Relaxed structures: LiCu2P2

In LiCu2P2, every Cu atom was replaced by Mg or Cd. Each began in the structure of LiCu2P2, and the atoms and the lattice relaxed within its symmetry.

LiCu2P2 (I4/mmm), relaxed in rev-vdW-DF2 (VASP):
{"group": "I4/mmm", "cell": {"a": 3.879, "c": 9.528}, "sites": [["Cu", "4d", 0, 0.5, 0.25], ["Li", "2a", 0, 0, 0], ["P", "4e", 0, 0, 0.3871]]}

LiCu2P2 (I4/mmm), relaxed in r2SCAN+rVV10 (our DFT code):
{"group": "I4/mmm", "cell": {"a": 3.843, "c": 9.471}, "sites": [["Cu", "4d", 0, 0.5, 0.25], ["Li", "2a", 0, 0, 0], ["P", "4e", 0, 0, 0.3872]]}

LiMg2P2 (I4/mmm), unstable to distortion according to a learned potential, relaxed in PBEsol (our DFT code):
{"group": "I4/mmm", "cell": {"a": 4.336, "c": 10.27}, "sites": [["Li", "2a", 0, 0, 0], ["Mg", "4d", 0, 0.5, 0.25], ["P", "4e", 0, 0, 0.3851]]}

LiMg2P2 (I4/mmm), unstable to distortion according to a learned potential, relaxed in rev-vdW-DF2 (VASP):
{"group": "I4/mmm", "cell": {"a": 4.284, "c": 10.76}, "sites": [["Li", "2a", 0, 0, 0], ["Mg", "4d", 0, 0.5, 0.25], ["P", "4e", 0, 0, 0.383]]}

LiMg2P2 (I4/mmm), unstable to distortion according to a learned potential, relaxed in r2SCAN+rVV10 (our DFT code):
{"group": "I4/mmm", "cell": {"a": 4.274, "c": 10.756}, "sites": [["Li", "2a", 0, 0, 0], ["Mg", "4d", 0, 0.5, 0.25], ["P", "4e", 0, 0, 0.3823]]}

LiMg2P2 (I4/mmm), unstable to distortion according to a learned potential, relaxed in PBE (CP2K):
{"group": "I4/mmm", "cell": {"a": 4.341, "c": 10.949}, "sites": [["Li", "2a", 0, 0, 0], ["Mg", "4d", 0, 0.5, 0.25], ["P", "4e", 0, 0, 0.383]]}

LiCd2P2 (I4/mmm), unstable to distortion according to a learned potential, relaxed in PBEsol (our DFT code):
{"group": "I4/mmm", "cell": {"a": 4.215, "c": 11.457}, "sites": [["Cd", "4d", 0, 0.5, 0.25], ["Li", "2a", 0, 0, 0], ["P", "4e", 0, 0, 0.3967]]}

LiCd2P2 (I4/mmm), unstable to distortion according to a learned potential, relaxed in rev-vdW-DF2 (VASP):
{"group": "I4/mmm", "cell": {"a": 4.246, "c": 11.67}, "sites": [["Cd", "4d", 0, 0.5, 0.25], ["Li", "2a", 0, 0, 0], ["P", "4e", 0, 0, 0.398]]}

LiCd2P2 (I4/mmm), unstable to distortion according to a learned potential, relaxed in r2SCAN+rVV10 (our DFT code):
{"group": "I4/mmm", "cell": {"a": 4.244, "c": 11.511}, "sites": [["Cd", "4d", 0, 0.5, 0.25], ["Li", "2a", 0, 0, 0], ["P", "4e", 0, 0, 0.3959]]}

LiCd2P2 (I4/mmm), unstable to distortion according to a learned potential, relaxed in PBE (CP2K):
{"group": "I4/mmm", "cell": {"a": 4.316, "c": 11.645}, "sites": [["Cd", "4d", 0, 0.5, 0.25], ["Li", "2a", 0, 0, 0], ["P", "4e", 0, 0, 0.396]]}

LiCd2P2 (I4/mmm), held on the lattice of LiCu2P2, relaxed in r2SCAN (our DFT code):
{"group": "I4/mmm", "cell": {"a": 3.859, "c": 9.481}, "sites": [["Cd", "4d", 0, 0.5, 0.25], ["Li", "2a", 0, 0, 0], ["P", "4e", 0, 0, 0.3964]]}

LiCd2P2 (I4/mmm), held on the lattice of LiCu2P2, relaxed in PBEsol (our DFT code):
{"group": "I4/mmm", "cell": {"a": 3.839, "c": 9.429}, "sites": [["Cd", "4d", 0, 0.5, 0.25], ["Li", "2a", 0, 0, 0], ["P", "4e", 0, 0, 0.3961]]}

LiCd2P2 (I4/mmm), held on the lattice of LiCu2P2, relaxed in rev-vdW-DF2 (VASP):
{"group": "I4/mmm", "cell": {"a": 3.879, "c": 9.528}, "sites": [["Cd", "4d", 0, 0.5, 0.25], ["Li", "2a", 0, 0, 0], ["P", "4e", 0, 0, 0.3967]]}

LiCd2P2 (I4/mmm), held on the lattice of LiCu2P2, relaxed in r2SCAN+rVV10 (our DFT code):
{"group": "I4/mmm", "cell": {"a": 3.843, "c": 9.471}, "sites": [["Cd", "4d", 0, 0.5, 0.25], ["Li", "2a", 0, 0, 0], ["P", "4e", 0, 0, 0.3966]]}

LiCd2P2 (I4/mmm), held on the lattice of LiCu2P2, relaxed in PBE (CP2K):
{"group": "I4/mmm", "cell": {"a": 3.92, "c": 9.534}, "sites": [["Cd", "4d", 0, 0.5, 0.25], ["Li", "2a", 0, 0, 0], ["P", "4e", 0, 0, 0.396]]}
